Computed properties of ZnPb3O4 (P4mm)

ZnPb3O4 was modelled from CdSn3O4 (P4mm; itself made from SnO by substitution) by replacing Cd by Zn, then replacing Sn by Pb.

Method
PBE+D3(BJ): plane-wave DFT (VASP), gave the structure
PBE0@PBE: hybrid DFT (GPAW), at the PBE+D3(BJ) geometry
MACE-MPA-0+D3(BJ): machine-learned potential, relaxed for itself

Computing times, on virtual CPUs of a shared server
Method | k-points | One run
PBE+D3(BJ) (VASP) | 9×9×4 | not given
r2SCAN+D3(BJ) (VASP) | 9×9×4 | not given
PBE0@PBE (GPAW) | 5×5×2 | 2.8 min on 6 CPUs
MACE-MPA-0+D3(BJ) | n/a | under 1 s on 1 CPU
One run is the wall time to compute the 8-atom cell from scratch, at fixed geometry with those k-points, plus any analysis of its bands, orbitals and charges, which differs between methods.

The PBE0@PBE k-mesh misses a band edge, which was reached by a step of 0.31 eV along the PBE+D3(BJ) bands. Spin-orbit coupling is left out of the properties listed below, though the crystal holds Pb.

Structure
{"space_group": "P4mm (No. 99)", "abc_angstrom": [4.018, 4.018, 9.102], "angles": [90, 90, 90], "sites": [["O", "2c", 0, 0.5, 0.9902], ["O", "2c", 0, 0.5, 0.5351], ["Zn", "1a", 0, 0, 0.5747], ["Pb", "1a", 0, 0, 0.1188], ["Pb", "1b", 0.5, 0.5, 0.4008], ["Pb", "1b", 0.5, 0.5, 0.8552]]}

Properties
Property | Method and value
Band gap (eV) | PBE+D3(BJ) gives 1.57, PBE0@PBE gives 3.10
Formation energy (eV/atom) | PBE+D3(BJ) gives −1.107, MACE-MPA-0+D3(BJ) gives −1.229
Volume per atom (Å³) | PBE+D3(BJ) gives 18.37, MACE-MPA-0+D3(BJ) gives 18.37
Bulk modulus (GPa) | MACE-MPA-0+D3(BJ) gives 36

In PBE+D3(BJ) the gap is indirect; the valence edge is mainly O p and Pb s; the conduction edge is mainly Pb p.

Stability
At 0 K, MACE-MPA-0+D3(BJ) finds it unstable, with imaginary vibration in a supercell of 32 atoms (down to 97i cm⁻¹).